Relaxed structures: Fe9PtNi2

In Fe9PtNi2, one Fe atom in 18 (next to 8 Fe) was replaced by Al, Cu or Ag. All runs used one cell of 24 atoms, in which the atoms and the lattice relaxed.

Fe9PtNi2 (P4/mmm), spin-polarized, relaxed in PBEsol:
{"group": "P4/mmm", "cell": {"a": 3.893, "c": 9.16}, "sites": [["Fe", "1c", 0.5, 0.5, 0], ["Fe", "2e", 0, 0.5, 0.5], ["Fe", "2h", 0.5, 0.5, 0.3397], ["Fe", "4i", 0, 0.5, 0.1795], ["Ni", "2g", 0, 0, 0.3446], ["Pt", "1a", 0, 0, 0]]}

Al substituting for Fe (next to 8 Fe) in Fe9PtNi2 (P4/mmm), 1 in 18, spin-polarized, relaxed in PBEsol:
{"group": "I4mm", "cell": {"a": 5.006, "c": 21.662}, "sites": [["Al", "2a", 0, 0, 0.1705], ["Fe", "2a", 0, 0, 0.3312], ["Fe", "2a", 0, 0, 0.4955], ["Fe", "2a", 0, 0, 0.6716], ["Fe", "2a", 0, 0, 0.8322], ["Fe", "2a", 0, 0, 0.9979], ["Fe", "8c", 0.2463, 0.2463, 0.5877], ["Fe", "8c", 0.2474, 0.2474, 0.753], ["Fe", "8c", 0.2497, 0.2497, 0.9096], ["Ni", "4b", 0, 0.5, 0.1702], ["Ni", "4b", 0, 0.5, 0.3312], ["Pt", "4b", 0, 0.5, 0.4986]]}

Cu substituting for Fe (next to 8 Fe) in Fe9PtNi2 (P4/mmm), 1 in 18, spin-polarized, relaxed in PBEsol:
{"group": "I4mm", "cell": {"a": 5.023, "c": 21.467}, "sites": [["Cu", "2a", 0, 0, 0.1699], ["Fe", "2a", 0, 0, 0.3309], ["Fe", "2a", 0, 0, 0.4952], ["Fe", "2a", 0, 0, 0.6716], ["Fe", "2a", 0, 0, 0.8324], ["Fe", "2a", 0, 0, 0.999], ["Fe", "8c", 0.2467, 0.2467, 0.5889], ["Fe", "8c", 0.2487, 0.2487, 0.7515], ["Fe", "8c", 0.2492, 0.2492, 0.9097], ["Ni", "4b", 0, 0.5, 0.1701], ["Ni", "4b", 0, 0.5, 0.3309], ["Pt", "4b", 0, 0.5, 0.4992]]}

Ag substituting for Fe (next to 8 Fe) in Fe9PtNi2 (P4/mmm), 1 in 18, spin-polarized, relaxed in PBEsol:
{"group": "I4mm", "cell": {"a": 5.084, "c": 21.684}, "sites": [["Ag", "2a", 0, 0, 0.1691], ["Fe", "2a", 0, 0, 0.3319], ["Fe", "2a", 0, 0, 0.494], ["Fe", "2a", 0, 0, 0.6701], ["Fe", "2a", 0, 0, 0.8347], ["Fe", "2a", 0, 0, 0.9988], ["Fe", "8c", 0.2422, 0.2422, 0.5858], ["Fe", "8c", 0.2448, 0.2448, 0.7535], ["Fe", "8c", 0.2498, 0.2498, 0.9109], ["Ni", "4b", 0, 0.5, 0.1697], ["Ni", "4b", 0, 0.5, 0.3324], ["Pt", "4b", 0, 0.5, 0.4982]]}
